Pd8AuIn2 (C2/m)

The starting structure is a calculated one from the Alexandria database (agm003516125).

Method
The geometry is from r2SCAN (our DFT code, 500 eV cutoff) under symmetry constraints. Single-point runs followed with the hybrid HSE06 (our DFT code). Values from PBEsol (our DFT code) and the machine-learned potential PET-MAD-S 1.6 follow a separate relaxation.

Computing times, on virtual CPUs of a shared Intel Xeon server
Method | k-points | One run
r2SCAN (our DFT code) | 8×8×5 | 2.7 min on 2 CPUs
r2SCAN (VASP) | 8×8×5 | not given
PBEsol (our DFT code) | 8×8×5 | 1.9 min on 2 CPUs
r2SCAN+SOC (our DFT code) | 8×8×5 | 4 min on 6 CPUs
r2SCAN-L (VASP) | 8×8×5 | not given
HSE06 (our DFT code) | 8×8×5 | 2.4 min on 12 CPUs
PET-MAD-S 1.6 | n/a | under 1 s on 1 CPU
One run is the wall time to compute the 11-atom cell from scratch, at fixed geometry with those k-points, plus any analysis of its bands, orbitals and charges, which differs between methods.

HSE06 tends to make a metal's bands too wide and its moments too large, so a GGA is often nearer to measurement. The density of states is a broadened average over interpolated bands, and can be 20% or more from the value at the Fermi level itself.

Structure
{"space_group": "C2/m (No. 12)", "abc_angstrom": [14.153, 4.089, 6.374], "angles": [90, 107.57, 90], "sites": [["Pd", "4i", 0.0948, 0, 0.4564], ["Pd", "4i", 0.8231, 0, 0.0901], ["Pd", "4i", 0.6425, 0, 0.193], ["Pd", "4i", 0.4598, 0, 0.2744], ["In", "4i", 0.2792, 0, 0.3421], ["Au", "2a", 0, 0, 0]]}

Stability
At 0 K, PBEsol finds no imaginary vibration at the zone centre.

Properties
Property | r2SCAN | HSE06 | PBEsol | PET-MAD-S 1.6
Formation energy (eV/atom) | −0.361 | n/a | −0.325 | −0.346
Volume per atom (Å³) | 15.98 | n/a | 15.60 | 16.01
Bulk modulus (GPa) | n/a | n/a | 175 | 140
Density of states within 0.4 eV of E_F (states/eV per atom) | 0.57 | 0.33 | 0.67 | n/a
Shear modulus (GPa) | n/a | n/a | 54 | 43
Debye temperature from elasticity (K) | n/a | n/a | 280 | 251
Highest phonon at Γ (cm⁻¹) | n/a | n/a | 205 | 194

It has no band gap in r2SCAN, and the states at the Fermi level are mainly Pd d. It has none in HSE06 either.